Relaxed structures: NbWSe4

The amount of Bi in NbWSe4 was varied, by putting it in place of one Nb atom in cells of 36 and 24 atoms. In each cell the atoms and the lattice relaxed.

Bi substituting for Nb in NbWSe4 (P-3m1), 16.7% Bi, relaxed in r2SCAN+rVV10 (VASP):
{"group": "P31m", "cell": {"a": 5.927, "c": 26.091}, "sites": [["Bi", "1a", 0, 0, 0.3753], ["Nb", "2b", "1/3", "2/3", 0.3748], ["Nb", "3c", 0, 0.6669, 0.6268], ["Se", "1a", 0, 0, 0.0606], ["Se", "1a", 0, 0, 0.1855], ["Se", "1a", 0, 0, 0.5622], ["Se", "1a", 0, 0, 0.6913], ["Se", "2b", "1/3", "2/3", 0.0606], ["Se", "2b", "1/3", "2/3", 0.1852], ["Se", "2b", "1/3", "2/3", 0.5627], ["Se", "2b", "1/3", "2/3", 0.6912], ["Se", "3c", 0, 0.6246, 0.4429], ["Se", "3c", 0, 0.6259, 0.3068], ["Se", "3c", 0, 0.6666, 0.8129], ["Se", "3c", 0, 0.6667, 0.9376], ["W", "1a", 0, 0, 0.8753], ["W", "2b", "1/3", "2/3", 0.8753], ["W", "3c", 0, 0.6668, 0.123]]}

Bi substituting for Nb in NbWSe4 (P-3m1), 16.7% Bi, relaxed in rev-vdW-DF2 (VASP):
{"group": "P31m", "cell": {"a": 5.91, "c": 25.95}, "sites": [["Bi", "1a", 0, 0, 0.3754], ["Nb", "2b", "1/3", "2/3", 0.3753], ["Nb", "3c", 0, 0.6671, 0.6267], ["Se", "1a", 0, 0, 0.0596], ["Se", "1a", 0, 0, 0.1868], ["Se", "1a", 0, 0, 0.561], ["Se", "1a", 0, 0, 0.6922], ["Se", "2b", "1/3", "2/3", 0.0595], ["Se", "2b", "1/3", "2/3", 0.1864], ["Se", "2b", "1/3", "2/3", 0.5615], ["Se", "2b", "1/3", "2/3", 0.6921], ["Se", "3c", 0, 0.6233, 0.4447], ["Se", "3c", 0, 0.624, 0.3058], ["Se", "3c", 0, 0.6666, 0.8115], ["Se", "3c", 0, 0.6667, 0.9385], ["W", "1a", 0, 0, 0.875], ["W", "2b", "1/3", "2/3", 0.875], ["W", "3c", 0, 0.6669, 0.123]]}

Bi substituting for Nb in NbWSe4 (P-3m1), 25% Bi, relaxed in r2SCAN+rVV10 (VASP):
24
Lattice="3.4013 0 0 -1.7007 2.9456 0 0 0 52.8379" pbc="T T T"
Se 0 1.964 1.441
W 1.701 0.982 3.074
Se 0 1.964 4.708
Se 1.701 0.982 7.884
Nb 0 1.964 9.569
Se 1.701 0.982 11.255
Se 0 1.964 14.39
Bi 1.701 0.982 16.485
Se 0 1.964 18.624
Se 1.701 0.982 21.817
W 0 1.964 23.45
Se 1.701 0.982 25.085
Se 0 1.964 28.306
W 1.701 0.982 29.939
Se 0 1.964 31.573
Se 1.701 0.982 34.746
Nb 0 1.964 36.433
Se 1.701 0.982 38.117
Se 0 1.964 41.266
Nb 1.701 0.982 42.95
Se 0 1.964 44.637
Se 1.701 0.982 47.802
W 0 1.964 49.436
Se 1.701 0.982 51.069

Bi substituting for Nb in NbWSe4 (P-3m1), 25% Bi, relaxed in rev-vdW-DF2 (VASP):
24
Lattice="3.3822 0 0 -1.6911 2.929 0 0 0 52.7796" pbc="T T T"
Se 0 1.953 1.405
W 1.691 0.976 3.062
Se 0 1.953 4.72
Se 1.691 0.976 7.806
Nb 0 1.953 9.517
Se 1.691 0.976 11.223
Se 0 1.953 14.244
Bi 1.691 0.976 16.458
Se 0 1.953 18.704
Se 1.691 0.976 21.822
W 0 1.953 23.479
Se 1.691 0.976 25.136
Se 0 1.953 28.272
W 1.691 0.976 29.929
Se 0 1.953 31.586
Se 1.691 0.976 34.681
Nb 0 1.953 36.391
Se 1.691 0.976 38.098
Se 0 1.953 41.191
Nb 1.691 0.976 42.899
Se 0 1.953 44.608
Se 1.691 0.976 47.717
W 0 1.953 49.375
Se 1.691 0.976 51.032
